Relaxed structures: SnPbGe2

Biaxial strain was applied to SnPbGe2 in the (001) plane. Positive strain is tensile. Indices refer to the conventional cell of the ordered crystal (Pmc21). On the hexagonal axes of the simpler crystal in which Pb and Sn aren't told apart, (001) is of the type {0001}. The atoms and the rest of the lattice relaxed, so that the only stress is the imposed one.

SnPbGe2 (Pmc21), relaxed in r2SCAN+rVV10:
{"group": "Pmc2_1", "cell": {"a": 4.369, "b": 7.58, "c": 7.2}, "sites": [["Ge", "2a", 0, 0.3386, 0.4941], ["Ge", "2b", 0.5, 0.1729, 0.0053], ["Pb", "2b", 0.5, 0.1674, 0.6257], ["Sn", "2a", 0, 0.3359, 0.1249]]}

SnPbGe2 (Pmc21), -1.6% biaxial strain in the (001) plane, relaxed in r2SCAN:
{"group": "Pmc2_1", "cell": {"a": 4.322, "b": 7.497, "c": 7.281}, "sites": [["Ge", "2a", 0, 0.3386, 0.4921], ["Ge", "2b", 0.5, 0.1727, 0.0039], ["Pb", "2b", 0.5, 0.1678, 0.6277], ["Sn", "2a", 0, 0.336, 0.1263]]}

SnPbGe2 (Pmc21), -1.6% biaxial strain in the (001) plane, relaxed in PBEsol:
{"group": "Pmc2_1", "cell": {"a": 4.307, "b": 7.477, "c": 7.267}, "sites": [["Ge", "2a", 0, 0.3384, 0.4917], ["Ge", "2b", 0.5, 0.1729, 0.0037], ["Pb", "2b", 0.5, 0.1677, 0.628], ["Sn", "2a", 0, 0.3365, 0.1266]]}

SnPbGe2 (Pmc21), -1.6% biaxial strain in the (001) plane, relaxed in r2SCAN+rVV10:
{"group": "Pmc2_1", "cell": {"a": 4.299, "b": 7.459, "c": 7.252}, "sites": [["Ge", "2a", 0, 0.3384, 0.4918], ["Ge", "2b", 0.5, 0.1727, 0.0037], ["Pb", "2b", 0.5, 0.1677, 0.628], ["Sn", "2a", 0, 0.3361, 0.1265]]}

SnPbGe2 (Pmc21), -1.6% biaxial strain in the (001) plane, relaxed in HSE06:
{"group": "Pmc2_1", "cell": {"a": 4.325, "b": 7.494, "c": 7.262}, "sites": [["Ge", "2a", 0, 0.3381, 0.4929], ["Ge", "2b", 0.5, 0.172, 0.0036], ["Pb", "2b", 0.5, 0.1679, 0.6274], ["Sn", "2a", 0, 0.3355, 0.1261]]}

SnPbGe2 (Pmc21), -0.8% biaxial strain in the (001) plane, relaxed in r2SCAN:
{"group": "Pmc2_1", "cell": {"a": 4.357, "b": 7.558, "c": 7.256}, "sites": [["Ge", "2a", 0, 0.3386, 0.4932], ["Ge", "2b", 0.5, 0.1728, 0.0047], ["Pb", "2b", 0.5, 0.1676, 0.6266], ["Sn", "2a", 0, 0.3359, 0.1256]]}

SnPbGe2 (Pmc21), -0.8% biaxial strain in the (001) plane, relaxed in PBEsol:
{"group": "Pmc2_1", "cell": {"a": 4.342, "b": 7.538, "c": 7.238}, "sites": [["Ge", "2a", 0, 0.3384, 0.4929], ["Ge", "2b", 0.5, 0.173, 0.0046], ["Pb", "2b", 0.5, 0.1676, 0.6268], ["Sn", "2a", 0, 0.3364, 0.1257]]}

SnPbGe2 (Pmc21), -0.8% biaxial strain in the (001) plane, relaxed in r2SCAN+rVV10:
{"group": "Pmc2_1", "cell": {"a": 4.334, "b": 7.519, "c": 7.225}, "sites": [["Ge", "2a", 0, 0.3385, 0.493], ["Ge", "2b", 0.5, 0.1728, 0.0045], ["Pb", "2b", 0.5, 0.1675, 0.6269], ["Sn", "2a", 0, 0.336, 0.1257]]}

SnPbGe2 (Pmc21), -0.8% biaxial strain in the (001) plane, relaxed in HSE06:
{"group": "Pmc2_1", "cell": {"a": 4.36, "b": 7.555, "c": 7.238}, "sites": [["Ge", "2a", 0, 0.3382, 0.4939], ["Ge", "2b", 0.5, 0.1722, 0.0044], ["Pb", "2b", 0.5, 0.1678, 0.6264], ["Sn", "2a", 0, 0.3355, 0.1254]]}

SnPbGe2 (Pmc21), +0.8% biaxial strain in the (001) plane, relaxed in r2SCAN:
{"group": "Pmc2_1", "cell": {"a": 4.427, "b": 7.68, "c": 7.211}, "sites": [["Ge", "2a", 0, 0.3388, 0.4951], ["Ge", "2b", 0.5, 0.1731, 0.0062], ["Pb", "2b", 0.5, 0.1675, 0.6246], ["Sn", "2a", 0, 0.3359, 0.1241]]}

SnPbGe2 (Pmc21), +0.8% biaxial strain in the (001) plane, relaxed in PBEsol:
{"group": "Pmc2_1", "cell": {"a": 4.412, "b": 7.66, "c": 7.184}, "sites": [["Ge", "2a", 0, 0.3385, 0.4951], ["Ge", "2b", 0.5, 0.1731, 0.0063], ["Pb", "2b", 0.5, 0.1673, 0.6246], ["Sn", "2a", 0, 0.3362, 0.124]]}

SnPbGe2 (Pmc21), +0.8% biaxial strain in the (001) plane, relaxed in r2SCAN+rVV10:
{"group": "Pmc2_1", "cell": {"a": 4.404, "b": 7.641, "c": 7.176}, "sites": [["Ge", "2a", 0, 0.3386, 0.4951], ["Ge", "2b", 0.5, 0.173, 0.0061], ["Pb", "2b", 0.5, 0.1673, 0.6247], ["Sn", "2a", 0, 0.3359, 0.1241]]}

SnPbGe2 (Pmc21), +0.8% biaxial strain in the (001) plane, relaxed in HSE06:
{"group": "Pmc2_1", "cell": {"a": 4.43, "b": 7.677, "c": 7.19}, "sites": [["Ge", "2a", 0, 0.3382, 0.4957], ["Ge", "2b", 0.5, 0.1724, 0.0062], ["Pb", "2b", 0.5, 0.1676, 0.6244], ["Sn", "2a", 0, 0.3356, 0.1237]]}

SnPbGe2 (Pmc21), +1.6% biaxial strain in the (001) plane, relaxed in r2SCAN:
{"group": "Pmc2_1", "cell": {"a": 4.462, "b": 7.741, "c": 7.191}, "sites": [["Ge", "2a", 0, 0.3389, 0.4959], ["Ge", "2b", 0.5, 0.1732, 0.0069], ["Pb", "2b", 0.5, 0.1675, 0.6237], ["Sn", "2a", 0, 0.3359, 0.1234]]}

SnPbGe2 (Pmc21), +1.6% biaxial strain in the (001) plane, relaxed in PBEsol:
{"group": "Pmc2_1", "cell": {"a": 4.447, "b": 7.72, "c": 7.16}, "sites": [["Ge", "2a", 0, 0.3386, 0.4961], ["Ge", "2b", 0.5, 0.1732, 0.0072], ["Pb", "2b", 0.5, 0.1673, 0.6236], ["Sn", "2a", 0, 0.3362, 0.1231]]}

SnPbGe2 (Pmc21), +1.6% biaxial strain in the (001) plane, relaxed in r2SCAN+rVV10:
{"group": "Pmc2_1", "cell": {"a": 4.439, "b": 7.701, "c": 7.155}, "sites": [["Ge", "2a", 0, 0.3387, 0.496], ["Ge", "2b", 0.5, 0.1731, 0.0069], ["Pb", "2b", 0.5, 0.1673, 0.6237], ["Sn", "2a", 0, 0.3358, 0.1234]]}

SnPbGe2 (Pmc21), +1.6% biaxial strain in the (001) plane, relaxed in HSE06:
{"group": "Pmc2_1", "cell": {"a": 4.466, "b": 7.738, "c": 7.172}, "sites": [["Ge", "2a", 0, 0.3383, 0.4965], ["Ge", "2b", 0.5, 0.1726, 0.0069], ["Pb", "2b", 0.5, 0.1676, 0.6235], ["Sn", "2a", 0, 0.3356, 0.1231]]}

SnPbGe2 (Pmc21), +1.6% biaxial strain in the (001) plane, other dimensions held, relaxed in r2SCAN:
{"group": "Pmc2_1", "cell": {"a": 4.462, "b": 7.741, "c": 7.232}, "sites": [["Ge", "2a", 0, 0.3389, 0.4955], ["Ge", "2b", 0.5, 0.1732, 0.0066], ["Pb", "2b", 0.5, 0.1676, 0.6241], ["Sn", "2a", 0, 0.3359, 0.1238]]}

SnPbGe2 (Pmc21), +1.6% biaxial strain in the (001) plane, other dimensions held, relaxed in PBEsol:
{"group": "Pmc2_1", "cell": {"a": 4.447, "b": 7.72, "c": 7.21}, "sites": [["Ge", "2a", 0, 0.3387, 0.4955], ["Ge", "2b", 0.5, 0.1732, 0.0067], ["Pb", "2b", 0.5, 0.1674, 0.6241], ["Sn", "2a", 0, 0.3363, 0.1237]]}

SnPbGe2 (Pmc21), +1.6% biaxial strain in the (001) plane, other dimensions held, relaxed in r2SCAN+rVV10:
{"group": "Pmc2_1", "cell": {"a": 4.439, "b": 7.701, "c": 7.2}, "sites": [["Ge", "2a", 0, 0.3388, 0.4955], ["Ge", "2b", 0.5, 0.1731, 0.0065], ["Pb", "2b", 0.5, 0.1674, 0.6242], ["Sn", "2a", 0, 0.3359, 0.1239]]}

SnPbGe2 (Pmc21), +1.6% biaxial strain in the (001) plane, other dimensions held, relaxed in HSE06:
{"group": "Pmc2_1", "cell": {"a": 4.466, "b": 7.738, "c": 7.212}, "sites": [["Ge", "2a", 0, 0.3383, 0.4961], ["Ge", "2b", 0.5, 0.1726, 0.0065], ["Pb", "2b", 0.5, 0.1676, 0.6239], ["Sn", "2a", 0, 0.3356, 0.1235]]}
